Relaxed structures: HfTa2Nb3C6

In HfTa2Nb3C6, one C atom in 24 (site 5 of 6) was replaced by N, P or Ge. All runs used one cell of 48 atoms, in which the atoms and the lattice relaxed.

N substituting for C (site 5 of 6) in HfTa2Nb3C6 (P3m1), 1 in 24, relaxed in r2SCAN:
{"group": "P3m1", "cell": {"a": 6.36, "c": 15.589}, "sites": [["C", "1a", 0, 0, 0.7534], ["C", "1b", "1/3", "2/3", 0.4171], ["C", "1b", "1/3", "2/3", 0.9199], ["C", "1c", "2/3", "1/3", 0.0854], ["C", "1c", "2/3", "1/3", 0.5776], ["C", "3d", 0.1659, 0.3318, 0.0864], ["C", "3d", 0.1664, 0.3328, 0.5783], ["C", "3d", 0.3317, 0.1658, 0.4145], ["C", "3d", 0.3327, 0.1663, 0.9194], ["C", "3d", 0.5001, 0.0001, 0.7534], ["C", "3d", 0.5002, 0.0005, 0.2476], ["Hf", "1b", "1/3", "2/3", 0.6671], ["Hf", "3d", 0.3332, 0.1666, 0.6667], ["N", "1a", 0, 0, 0.2461], ["Nb", "1a", 0, 0, 0.0014], ["Nb", "1c", "2/3", "1/3", 0.3327], ["Nb", "1c", "2/3", "1/3", 0.8369], ["Nb", "3d", 0.1665, 0.3331, 0.8368], ["Nb", "3d", 0.1742, 0.3485, 0.3337], ["Nb", "3d", 0.5014, 0.0028, 0.0011], ["Ta", "1a", 0, 0, 0.4952], ["Ta", "1b", "1/3", "2/3", 0.167], ["Ta", "3d", 0.0029, 0.5014, 0.4958], ["Ta", "3d", 0.341, 0.1705, 0.1663]]}

N substituting for C (site 5 of 6) in HfTa2Nb3C6 (P3m1), 1 in 24, relaxed in PBEsol:
{"group": "P3m1", "cell": {"a": 6.319, "c": 15.491}, "sites": [["C", "1a", 0, 0, 0.7539], ["C", "1b", "1/3", "2/3", 0.416], ["C", "1b", "1/3", "2/3", 0.9199], ["C", "1c", "2/3", "1/3", 0.085], ["C", "1c", "2/3", "1/3", 0.5777], ["C", "3d", 0.166, 0.332, 0.086], ["C", "3d", 0.1664, 0.3329, 0.5783], ["C", "3d", 0.332, 0.166, 0.4143], ["C", "3d", 0.3327, 0.1664, 0.9194], ["C", "3d", 0.5, 0.0001, 0.7538], ["C", "3d", 0.5001, 0.0002, 0.248], ["Hf", "1b", "1/3", "2/3", 0.667], ["Hf", "3d", 0.3333, 0.1666, 0.6668], ["N", "1a", 0, 0, 0.2468], ["Nb", "1a", 0, 0, 0.0015], ["Nb", "1c", "2/3", "1/3", 0.3324], ["Nb", "1c", "2/3", "1/3", 0.837], ["Nb", "3d", 0.1667, 0.3333, 0.8368], ["Nb", "3d", 0.1724, 0.3448, 0.333], ["Nb", "3d", 0.501, 0.0019, 0.0013], ["Ta", "1a", 0, 0, 0.4956], ["Ta", "1b", "1/3", "2/3", 0.1669], ["Ta", "3d", 0.0021, 0.5011, 0.4959], ["Ta", "3d", 0.3403, 0.1701, 0.1664]]}

P substituting for C (site 5 of 6) in HfTa2Nb3C6 (P3m1), 1 in 24, relaxed in r2SCAN:
{"group": "P3m1", "cell": {"a": 6.401, "c": 15.707}, "sites": [["C", "1a", 0, 0, 0.753], ["C", "1b", "1/3", "2/3", 0.4264], ["C", "1b", "1/3", "2/3", 0.918], ["C", "1c", "2/3", "1/3", 0.0784], ["C", "1c", "2/3", "1/3", 0.5798], ["C", "3d", 0.166, 0.332, 0.5801], ["C", "3d", 0.167, 0.3341, 0.0836], ["C", "3d", 0.3322, 0.1661, 0.9175], ["C", "3d", 0.3336, 0.1668, 0.4169], ["C", "3d", 0.5, 0.0001, 0.7534], ["C", "3d", 0.5001, 0.0001, 0.2469], ["Hf", "1b", "1/3", "2/3", 0.6684], ["Hf", "3d", 0.3329, 0.1664, 0.6676], ["Nb", "1a", 0, 0, 0.9985], ["Nb", "1c", "2/3", "1/3", 0.3328], ["Nb", "1c", "2/3", "1/3", 0.8362], ["Nb", "3d", 0.1656, 0.3313, 0.8355], ["Nb", "3d", 0.1827, 0.3654, 0.3397], ["Nb", "3d", 0.5028, 0.0056, 0.9991], ["P", "1a", 0, 0, 0.2511], ["Ta", "1a", 0, 0, 0.4971], ["Ta", "1b", "1/3", "2/3", 0.1672], ["Ta", "3d", 0.0033, 0.5016, 0.4982], ["Ta", "3d", 0.355, 0.1775, 0.1592]]}

P substituting for C (site 5 of 6) in HfTa2Nb3C6 (P3m1), 1 in 24, relaxed in PBEsol:
{"group": "P3m1", "cell": {"a": 6.358, "c": 15.608}, "sites": [["C", "1a", 0, 0, 0.7535], ["C", "1b", "1/3", "2/3", 0.4254], ["C", "1b", "1/3", "2/3", 0.9179], ["C", "1c", "2/3", "1/3", 0.0776], ["C", "1c", "2/3", "1/3", 0.5798], ["C", "3d", 0.1661, 0.3321, 0.5801], ["C", "3d", 0.167, 0.3339, 0.0834], ["C", "3d", 0.3323, 0.1662, 0.9175], ["C", "3d", 0.3335, 0.1667, 0.4164], ["C", "3d", 0.5001, 0.0001, 0.2474], ["C", "3d", 0.5001, 0.0001, 0.7538], ["Hf", "1b", "1/3", "2/3", 0.6681], ["Hf", "3d", 0.3329, 0.1665, 0.6677], ["Nb", "1a", 0, 0, 0.9989], ["Nb", "1c", "2/3", "1/3", 0.3327], ["Nb", "1c", "2/3", "1/3", 0.8362], ["Nb", "3d", 0.1659, 0.3317, 0.8355], ["Nb", "3d", 0.1816, 0.3632, 0.3395], ["Nb", "3d", 0.5018, 0.0037, 0.9991], ["P", "1a", 0, 0, 0.2511], ["Ta", "1a", 0, 0, 0.4975], ["Ta", "1b", "1/3", "2/3", 0.167], ["Ta", "3d", 0.0025, 0.5012, 0.4984], ["Ta", "3d", 0.3547, 0.1774, 0.1593]]}

Ge substituting for C (site 5 of 6) in HfTa2Nb3C6 (P3m1), 1 in 24, relaxed in r2SCAN:
{"group": "P3m1", "cell": {"a": 6.412, "c": 15.721}, "sites": [["C", "1a", 0, 0, 0.753], ["C", "1b", "1/3", "2/3", 0.4274], ["C", "1b", "1/3", "2/3", 0.9172], ["C", "1c", "2/3", "1/3", 0.0779], ["C", "1c", "2/3", "1/3", 0.5804], ["C", "3d", 0.166, 0.3319, 0.5804], ["C", "3d", 0.1671, 0.3343, 0.0832], ["C", "3d", 0.3323, 0.1662, 0.9171], ["C", "3d", 0.3341, 0.1671, 0.4175], ["C", "3d", 0.5, 0.0001, 0.7534], ["C", "3d", 0.5001, 0.0002, 0.2468], ["Ge", "1a", 0, 0, 0.252], ["Hf", "1b", "1/3", "2/3", 0.6686], ["Hf", "3d", 0.3329, 0.1665, 0.6675], ["Nb", "1a", 0, 0, 0.9972], ["Nb", "1c", "2/3", "1/3", 0.333], ["Nb", "1c", "2/3", "1/3", 0.8364], ["Nb", "3d", 0.1654, 0.3307, 0.8356], ["Nb", "3d", 0.1831, 0.3662, 0.3408], ["Nb", "3d", 0.502, 0.0039, 0.9982], ["Ta", "1a", 0, 0, 0.4973], ["Ta", "1b", "1/3", "2/3", 0.1679], ["Ta", "3d", 0.0026, 0.5013, 0.4987], ["Ta", "3d", 0.3552, 0.1776, 0.158]]}

Ge substituting for C (site 5 of 6) in HfTa2Nb3C6 (P3m1), 1 in 24, relaxed in PBEsol:
{"group": "P3m1", "cell": {"a": 6.369, "c": 15.625}, "sites": [["C", "1a", 0, 0, 0.7535], ["C", "1b", "1/3", "2/3", 0.4263], ["C", "1b", "1/3", "2/3", 0.9172], ["C", "1c", "2/3", "1/3", 0.0768], ["C", "1c", "2/3", "1/3", 0.5804], ["C", "3d", 0.1661, 0.3322, 0.5805], ["C", "3d", 0.1671, 0.3342, 0.083], ["C", "3d", 0.3324, 0.1662, 0.9171], ["C", "3d", 0.3339, 0.1669, 0.417], ["C", "3d", 0.5001, 0.0001, 0.2474], ["C", "3d", 0.5001, 0.0001, 0.7538], ["Ge", "1a", 0, 0, 0.2515], ["Hf", "1b", "1/3", "2/3", 0.6684], ["Hf", "3d", 0.3328, 0.1664, 0.6677], ["Nb", "1a", 0, 0, 0.9978], ["Nb", "1c", "2/3", "1/3", 0.3328], ["Nb", "1c", "2/3", "1/3", 0.8363], ["Nb", "3d", 0.1656, 0.3312, 0.8354], ["Nb", "3d", 0.1819, 0.3638, 0.341], ["Nb", "3d", 0.5013, 0.0026, 0.9983], ["Ta", "1a", 0, 0, 0.4979], ["Ta", "1b", "1/3", "2/3", 0.1675], ["Ta", "3d", 0.0014, 0.5007, 0.4989], ["Ta", "3d", 0.3562, 0.1781, 0.1577]]}
